Relaxed structures: K4H2ClBr

Hydrostatic pressure was applied to K4H2ClBr. The atoms and the lattice relaxed at each pressure.

K4H2ClBr (P2/m), relaxed in LDA (VASP):
{"group": "P2/m", "cell": {"a": 7.198, "b": 4.154, "c": 7.277, "beta": 109.25}, "sites": [["Br", "1f", 0, 0.5, 0.5], ["Cl", "1g", 0.5, 0, 0.5], ["H", "1a", 0, 0, 0], ["H", "1e", 0.5, 0.5, 0], ["K", "2m", 0.2677, 0, 0.7822], ["K", "2n", 0.2479, 0.5, 0.2232]]}

K4H2ClBr (P2/m), relaxed in r2SCAN+D3(BJ) (our DFT code):
{"group": "P2/m", "cell": {"a": 7.384, "b": 4.262, "c": 7.443, "beta": 109.31}, "sites": [["Br", "1f", 0, 0.5, 0.5], ["Cl", "1g", 0.5, 0, 0.5], ["H", "1a", 0, 0, 0], ["H", "1e", 0.5, 0.5, 0], ["K", "2m", 0.2673, 0, 0.782], ["K", "2n", 0.2476, 0.5, 0.2233]]}

K4H2ClBr (P2/m), at 2 GPa, relaxed in r2SCAN (our DFT code):
{"group": "P2/m", "cell": {"a": 7.192, "b": 4.154, "c": 7.25, "beta": 109.33}, "sites": [["Br", "1f", 0, 0.5, 0.5], ["Cl", "1g", 0.5, 0, 0.5], ["H", "1a", 0, 0, 0], ["H", "1e", 0.5, 0.5, 0], ["K", "2m", 0.2692, 0, 0.7873], ["K", "2n", 0.2462, 0.5, 0.2182]]}

K4H2ClBr (P2/m), at 2 GPa, relaxed in PBEsol (our DFT code):
{"group": "P2/m", "cell": {"a": 7.115, "b": 4.106, "c": 7.201, "beta": 109.22}, "sites": [["Br", "1f", 0, 0.5, 0.5], ["Cl", "1g", 0.5, 0, 0.5], ["H", "1a", 0, 0, 0], ["H", "1e", 0.5, 0.5, 0], ["K", "2m", 0.2691, 0, 0.7868], ["K", "2n", 0.2462, 0.5, 0.2185]]}

K4H2ClBr (P2/m), at 2 GPa, relaxed in LDA (VASP):
{"group": "P2/m", "cell": {"a": 6.974, "b": 4.026, "c": 7.067, "beta": 109.21}, "sites": [["Br", "1f", 0, 0.5, 0.5], ["Cl", "1g", 0.5, 0, 0.5], ["H", "1a", 0, 0, 0], ["H", "1e", 0.5, 0.5, 0], ["K", "2m", 0.2701, 0, 0.7887], ["K", "2n", 0.246, 0.5, 0.2169]]}

K4H2ClBr (P2/m), at 2 GPa, relaxed in r2SCAN+D3(BJ) (our DFT code):
{"group": "P2/m", "cell": {"a": 7.134, "b": 4.12, "c": 7.187, "beta": 109.34}, "sites": [["Br", "1f", 0, 0.5, 0.5], ["Cl", "1g", 0.5, 0, 0.5], ["H", "1a", 0, 0, 0], ["H", "1e", 0.5, 0.5, 0], ["K", "2m", 0.2699, 0, 0.7891], ["K", "2n", 0.2456, 0.5, 0.2164]]}

K4H2ClBr (P2/m), at 4 GPa, relaxed in r2SCAN (our DFT code):
{"group": "P2/m", "cell": {"a": 7.017, "b": 4.054, "c": 7.05, "beta": 109.41}, "sites": [["Br", "1f", 0, 0.5, 0.5], ["Cl", "1g", 0.5, 0, 0.5], ["H", "1a", 0, 0, 0], ["H", "1e", 0.5, 0.5, 0], ["K", "2m", 0.2713, 0, 0.7929], ["K", "2n", 0.2445, 0.5, 0.2126]]}

K4H2ClBr (P2/m), at 4 GPa, relaxed in PBEsol (our DFT code):
{"group": "P2/m", "cell": {"a": 6.93, "b": 4.0, "c": 7.023, "beta": 109.21}, "sites": [["Br", "1f", 0, 0.5, 0.5], ["Cl", "1g", 0.5, 0, 0.5], ["H", "1a", 0, 0, 0], ["H", "1e", 0.5, 0.5, 0], ["K", "2m", 0.271, 0, 0.792], ["K", "2n", 0.2447, 0.5, 0.2134]]}

K4H2ClBr (P2/m), at 4 GPa, relaxed in LDA (VASP):
{"group": "P2/m", "cell": {"a": 6.819, "b": 3.939, "c": 6.903, "beta": 109.25}, "sites": [["Br", "1f", 0, 0.5, 0.5], ["Cl", "1g", 0.5, 0, 0.5], ["H", "1a", 0, 0, 0], ["H", "1e", 0.5, 0.5, 0], ["K", "2m", 0.2719, 0, 0.7939], ["K", "2n", 0.2445, 0.5, 0.2118]]}

K4H2ClBr (P2/m), at 4 GPa, relaxed in r2SCAN+D3(BJ) (our DFT code):
{"group": "P2/m", "cell": {"a": 6.97, "b": 4.027, "c": 6.989, "beta": 109.45}, "sites": [["Br", "1f", 0, 0.5, 0.5], ["Cl", "1g", 0.5, 0, 0.5], ["H", "1a", 0, 0, 0], ["H", "1e", 0.5, 0.5, 0], ["K", "2m", 0.2719, 0, 0.7947], ["K", "2n", 0.2439, 0.5, 0.2109]]}

K4H2ClBr (P2/m), at 6 GPa, relaxed in r2SCAN (our DFT code):
{"group": "P2/m", "cell": {"a": 6.872, "b": 3.985, "c": 6.896, "beta": 109.58}, "sites": [["Br", "1e", 0.5, 0.5, 0], ["Cl", "1g", 0.5, 0, 0.5], ["H", "1a", 0, 0, 0], ["H", "1f", 0, 0.5, 0.5], ["K", "2m", 0.2021, 0, 0.727], ["K", "2n", 0.2077, 0.5, 0.2429]]}

K4H2ClBr (P2/m), at 6 GPa, relaxed in PBEsol (our DFT code):
{"group": "P2/m", "cell": {"a": 6.794, "b": 3.924, "c": 6.875, "beta": 109.25}, "sites": [["Br", "1f", 0, 0.5, 0.5], ["Cl", "1g", 0.5, 0, 0.5], ["H", "1a", 0, 0, 0], ["H", "1e", 0.5, 0.5, 0], ["K", "2m", 0.2725, 0, 0.7964], ["K", "2n", 0.2434, 0.5, 0.2091]]}

K4H2ClBr (P2/m), at 6 GPa, relaxed in LDA (VASP):
{"group": "P2/m", "cell": {"a": 6.709, "b": 3.877, "c": 6.752, "beta": 109.38}, "sites": [["Br", "1f", 0, 0.5, 0.5], ["Cl", "1g", 0.5, 0, 0.5], ["H", "1a", 0, 0, 0], ["H", "1e", 0.5, 0.5, 0], ["K", "2m", 0.2735, 0, 0.7985], ["K", "2n", 0.243, 0.5, 0.2072]]}

K4H2ClBr (P2/m), at 6 GPa, relaxed in r2SCAN+D3(BJ) (our DFT code):
{"group": "P2/m", "cell": {"a": 6.801, "b": 3.965, "c": 6.862, "beta": 109.69}, "sites": [["Br", "1e", 0.5, 0.5, 0], ["Cl", "1g", 0.5, 0, 0.5], ["H", "1a", 0, 0, 0], ["H", "1f", 0, 0.5, 0.5], ["K", "2m", 0.2002, 0, 0.7264], ["K", "2n", 0.2058, 0.5, 0.2423]]}

K4H2ClBr (P2/m), at 8 GPa, relaxed in r2SCAN (our DFT code):
{"group": "P2/m", "cell": {"a": 6.662, "b": 3.948, "c": 6.833, "beta": 110.02}, "sites": [["Br", "1e", 0.5, 0.5, 0], ["Cl", "1g", 0.5, 0, 0.5], ["H", "1a", 0, 0, 0], ["H", "1f", 0, 0.5, 0.5], ["K", "2m", 0.1968, 0, 0.7253], ["K", "2n", 0.2023, 0.5, 0.2411]]}

K4H2ClBr (P2/m), at 8 GPa, relaxed in PBEsol (our DFT code):
{"group": "P2/m", "cell": {"a": 6.695, "b": 3.868, "c": 6.734, "beta": 109.39}, "sites": [["Br", "1f", 0, 0.5, 0.5], ["Cl", "1g", 0.5, 0, 0.5], ["H", "1a", 0, 0, 0], ["H", "1e", 0.5, 0.5, 0], ["K", "2m", 0.2739, 0, 0.8004], ["K", "2n", 0.2421, 0.5, 0.2051]]}

K4H2ClBr (P2/m), at 8 GPa, relaxed in LDA (VASP):
{"group": "P2/m", "cell": {"a": 6.566, "b": 3.843, "c": 6.652, "beta": 109.77}, "sites": [["Br", "1e", 0.5, 0.5, 0], ["Cl", "1g", 0.5, 0, 0.5], ["H", "1a", 0, 0, 0], ["H", "1f", 0, 0.5, 0.5], ["K", "2m", 0.1965, 0, 0.7249], ["K", "2n", 0.2022, 0.5, 0.2413]]}

K4H2ClBr (P2/m), at 8 GPa, relaxed in r2SCAN+D3(BJ) (our DFT code):
{"group": "P2/m", "cell": {"a": 6.514, "b": 3.955, "c": 6.848, "beta": 110.53}, "sites": [["Br", "1e", 0.5, 0.5, 0], ["Cl", "1g", 0.5, 0, 0.5], ["H", "1a", 0, 0, 0], ["H", "1f", 0, 0.5, 0.5], ["K", "2m", 0.1934, 0, 0.7242], ["K", "2n", 0.1988, 0.5, 0.2398]]}
